Tetragonal La2CuAu3Sn4 from first principles

The starting structure is a calculated one from the Alexandria database (agm004525610).

The geometry is from r2SCAN (VASP, 500 eV cutoff) under symmetry constraints. Values from PBEsol (VASP) and the machine-learned potential MACE-MPA-0 follow a separate relaxation.

Computing times, on virtual CPUs of a shared AMD EPYC server
Method | k-points | One run
r2SCAN (VASP) | 7×7×3 | not given
r2SCAN (GPAW) | 7×7×3 | 18 min on 8 CPUs
PBEsol (VASP) | 7×7×3 | not given
MACE-MPA-0 | n/a | under 1 s on 1 CPU
One run is the wall time to compute the 10-atom cell from scratch, at fixed geometry with those k-points, plus any analysis of its bands, orbitals and charges, which differs between methods.

A machine-learned potential finds that this structure, once disturbed, distorts and gains at least 10 meV per atom. The density of states is a broadened average over interpolated bands, and can be 20% or more from the value at the Fermi level itself. The k-mesh alone can make changes of about 3% in the density of states, so its trend here is hardly resolved.

The crystal is tetragonal (P-4m2). Its primitive cell in POSCAR format:
La2CuAu3Sn4
1.0
0 -3.2479 3.2479
0 3.2479 3.2479
-11.3068 0 0
Cu Sn La Au
1 4 2 3
Direct
0 0 0
0.5 0.5 0.5
0 0 0.5
0 0.5 0.8765
0.5 0 0.1235
0 0.5 0.2317
0.5 0 0.7683
0.5 0.5 0
0 0.5 0.6421
0.5 0 0.3579

At 0 K, MACE-MPA-0 finds it unstable, with imaginary vibration at the zone centre (down to 43i cm⁻¹).

Formation energy (eV/atom): r2SCAN gives −0.629, PBEsol gives −0.617, MACE-MPA-0 gives −0.581
Volume per atom (Å³): r2SCAN gives 23.86, PBEsol gives 23.20, MACE-MPA-0 gives 24.38
Density of states at E_F (states/eV per atom): r2SCAN gives 0.37, PBEsol gives 0.39

It has no band gap in r2SCAN.